Computed properties of HgZnCd2SSe3 (Cm)

This crystal was built from HgZn3SSe3 (Cm; itself made from ZnSe by substitution) by replacing 66.7% of the Zn by Cd in an ordered pattern.

HSE06: hybrid DFT (our DFT code), gave the structure
r2SCAN: meta-GGA DFT (our DFT code), relaxed for itself
SevenNet-0: machine-learned potential, relaxed for itself

Computing times, on virtual CPUs of a shared AMD EPYC server
Method | k-points | One run
HSE06 (our DFT code) | 4×4×2 | 77 s on 2 CPUs
r2SCAN (our DFT code) | 7×7×4 | 2.9 min on 1 CPU
mBJ (VASP) | 7×7×4 | not given
TASK (GPAW) | 7×7×4 | not given
DD-RSH-CAM (our DFT code) | 4×4×2 | 78 s on 2 CPUs
SevenNet-0 | n/a | under 1 s on 1 CPU
One run is the wall time to compute the 8-atom cell from scratch, at fixed geometry with those k-points, plus any analysis of its bands, orbitals and charges, which differs between methods. One run of DD-RSH-CAM (our DFT code) leaves out the run for its permittivity. Semilocal runs correct the energies, forces and stresses of HSE06 (our DFT code) for a coarse k-mesh, and a single run's time leaves them out.

Spin-orbit coupling is left out of the properties listed below, though the crystal holds Hg. The formation energy's elemental references include the S8 molecule. The HSE06 k-mesh is coarse, which can put its gap about 0.05 eV off.

Property | Method and value
Band gap (eV) | HSE06 gives 1.25, r2SCAN gives 0.76
Formation energy (eV/atom) | HSE06 gives −0.675, r2SCAN gives −0.660, SevenNet-0 gives −0.539
Volume per atom (Å³) | HSE06 gives 26.63, r2SCAN gives 26.45, SevenNet-0 gives 27.53
Bulk modulus (GPa) | SevenNet-0 gives 47
Harmonic-mean electron mass (m_e) | r2SCAN gives 0.082
Harmonic-mean hole mass (m_e) | r2SCAN gives 0.20

In HSE06 the gap is direct. PBEsol in our DFT code disagrees on the band gap, giving 0.27 eV.

At 0 K, HSE06 finds no imaginary vibration at the zone centre.

data_HgZnCd2SSe3
_symmetry_space_group_name_H-M 'Cm'
_symmetry_Int_Tables_number 8
_cell_length_a 13.962
_cell_length_b 4.22
_cell_length_c 7.34
_cell_angle_alpha 90
_cell_angle_beta 99.84
_cell_angle_gamma 90
loop_
_atom_site_label
_atom_site_fract_x
_atom_site_fract_y
_atom_site_fract_z
S1 0.177 0 0.0602
Zn1 0.006 0 0.0031
Cd1 0.4969 0 0.5
Cd2 0.7435 0 0.2332
Se1 0.4471 0 0.8342
Se2 0.9365 0 0.293
Se3 0.6893 0 0.5617
Hg1 0.2537 0 0.7646

Zn has 1 S at 2.35 and 3 Se at 2.49 to 2.51 Å; Hg has 1 S at 2.58 and 3 Se at 2.65 to 2.66 Å.